Relaxed structures: CdSe

Biaxial strain was applied to CdSe in the (111) plane. Positive strain is tensile. The atoms and the rest of the lattice relaxed, so that the only stress is the imposed one.

CdSe (F-43m), +0.8% biaxial strain in the (111) plane, relaxed in PBEsol (VASP):
{"group": "R3m", "cell": {"a": 4.341, "c": 10.472}, "sites": [["Cd", "3a", 0, 0, 0.9989], ["Se", "3a", 0, 0, 0.2511]]}

CdSe (F-43m), +0.8% biaxial strain in the (111) plane, relaxed in LDA (SIESTA):
{"group": "R3m", "cell": {"a": 4.316, "c": 10.406}, "sites": [["Cd", "3a", 0, 0, 0.9989], ["Se", "3a", 0, 0, 0.2511]]}

CdSe (F-43m), +1.6% biaxial strain in the (111) plane, relaxed in PBEsol (VASP):
{"group": "R3m", "cell": {"a": 4.375, "c": 10.397}, "sites": [["Cd", "3a", 0, 0, 0.9979], ["Se", "3a", 0, 0, 0.2521]]}

CdSe (F-43m), +1.6% biaxial strain in the (111) plane, relaxed in LDA (SIESTA):
{"group": "R3m", "cell": {"a": 4.35, "c": 10.326}, "sites": [["Cd", "3a", 0, 0, 0.0023], ["Se", "3a", 0, 0, 0.7477]]}

CdSe (F-43m), +2.4% biaxial strain in the (111) plane, relaxed in PBEsol (VASP):
{"group": "R3m", "cell": {"a": 4.41, "c": 10.323}, "sites": [["Cd", "3a", 0, 0, 0.9969], ["Se", "3a", 0, 0, 0.2531]]}

CdSe (F-43m), +2.4% biaxial strain in the (111) plane, relaxed in LDA (SIESTA):
{"group": "R3m", "cell": {"a": 4.384, "c": 10.245}, "sites": [["Cd", "3a", 0, 0, 0.9966], ["Se", "3a", 0, 0, 0.2534]]}

CdSe (F-43m), +2.4% biaxial strain in the (111) plane, other dimensions held, relaxed in PBEsol (VASP):
{"group": "R3m", "cell": {"a": 4.41, "c": 10.548}, "sites": [["Cd", "3a", 0, 0, 0.9985], ["Se", "3a", 0, 0, 0.2515]]}

CdSe (F-43m), +2.4% biaxial strain in the (111) plane, other dimensions held, relaxed in LDA (SIESTA):
{"group": "R3m", "cell": {"a": 4.384, "c": 10.487}, "sites": [["Cd", "3a", 0, 0, 0.9984], ["Se", "3a", 0, 0, 0.2516]]}
